Computed properties of CaIrS2O (Cmcm)

CaIrS2O was derived from CaIrO3 (Cmcm) by replacing 66.7% of the O by S in an ordered pattern.

VASP relaxed the cell in PBE, with PBE PAW potentials (O, S, Ca_sv, Ir), a 520 eV cutoff, Gaussian smearing of 0.1 eV. A copy was also relaxed with the machine-learned potential SevenNet-l3i5.

Computing times, on virtual CPUs of a shared server
Method | k-points | Work | Runs | Total CPU time
PBE (VASP) | 11×11×5 | 5 cells of 10 atoms, relaxed | 50 | 21 h
SevenNet-l3i5 | n/a | 5 cells of 10 atoms, relaxed, some with phonons and elastic constants | 265 | 10 min
This crystal was computed as one of a series. A total includes any relaxation, mostly from another method's geometry, and further runs for band edges, spin states, other properties or references, whose cells and meshes can differ.

The formation energy's elemental references include the S8 molecule.

Formation energy (eV/atom): PBE gives −1.091, SevenNet-l3i5 gives −0.998
Volume per atom (Å³): PBE gives 16.63, SevenNet-l3i5 gives 16.91
Bulk modulus (GPa): SevenNet-l3i5 gives 75

It has no band gap in PBE.

At 0 K, SevenNet-l3i5 finds a vibration that is very soft or unstable. Its PBE energy of mixing from CaIrO3 and CaIrS3 in the Cmcm structure is +70 meV/atom.

The crystal is orthorhombic (Cmcm). Its primitive cell in POSCAR format:
CaIrS2O
1.0
4.8387 3.4872 0
-5.9642 -0.0348 0
0 0 8.0604
S O Ca Ir
4 2 2 2
Direct
0.1223 0.8777 0.9291
0.8777 0.1223 0.4291
0.1223 0.8777 0.5709
0.8777 0.1223 0.0709
0.5763 0.4237 0.25
0.4237 0.5763 0.75
0.1983 0.8017 0.25
0.8017 0.1983 0.75
0.5 0.5 0
0.5 0.5 0.5

Ir has 2 O at 2.19 and 4 S at 2.36 Å.